Orthorhombic SnPb3C2Ge2 from first principles

SnPb3C2Ge2 was derived from SnSi3C2Ge2 (Pmm2; itself made from SiGe by substitution) by replacing Si by Pb.

Structure relaxed by PBEsol in the program GPAW. Relaxed separately: the machine-learned potential MACE-MPA-0 and PBE (VASP).

Computing times, on virtual CPUs of a shared server
Method | k-points | One run
PBEsol (GPAW) | 10×8×3 | 2.2 min on 4 CPUs
PBE (VASP) | 10×8×3 | not given
r2SCAN+rVV10 (VASP) | 10×8×3 | not given
MACE-MPA-0 | n/a | under 1 s on 1 CPU
One run is the wall time to compute the 8-atom cell from scratch, at fixed geometry with those k-points, plus any analysis of its bands, orbitals and charges, which differs between methods.

The cell's proportions changed by 28% as it relaxed. The density of states is a broadened average over interpolated bands, and can be 20% or more from the value at the Fermi level itself. The formation energy's elemental references include diamond-cubic C.

Orthorhombic, Pmm2 (No. 25), with a = 3.814 Å, b = 4.129 Å, c = 12.055 Å
C 1c (1/2, 0, 0.8824), 1c (1/2, 0, 0.3702)
Pb 1d (1/2, 1/2, 0.7810), 1a (0, 0, 0.4804), 1d (1/2, 1/2, 0.2719)
Ge 1b (0, 1/2, 0.6213), 1b (0, 1/2, 0.1123)
Sn 1a (0, 0, 0.9805)

Method | Formation energy (eV/atom) | Volume per atom (Å³) | Bulk modulus (GPa) | Density of states at E_F (states/eV per atom)
PBEsol | 0.905 | 23.73 | n/a | 0.28
MACE-MPA-0 | 0.792 | 24.25 | 59 | n/a
PBE | 0.896 | 25.38 | n/a | 0.30

It has no band gap in PBEsol.

At 0 K, MACE-MPA-0 finds no imaginary vibration in a supercell of 32 atoms. In PBEsol it is unstable against its elements.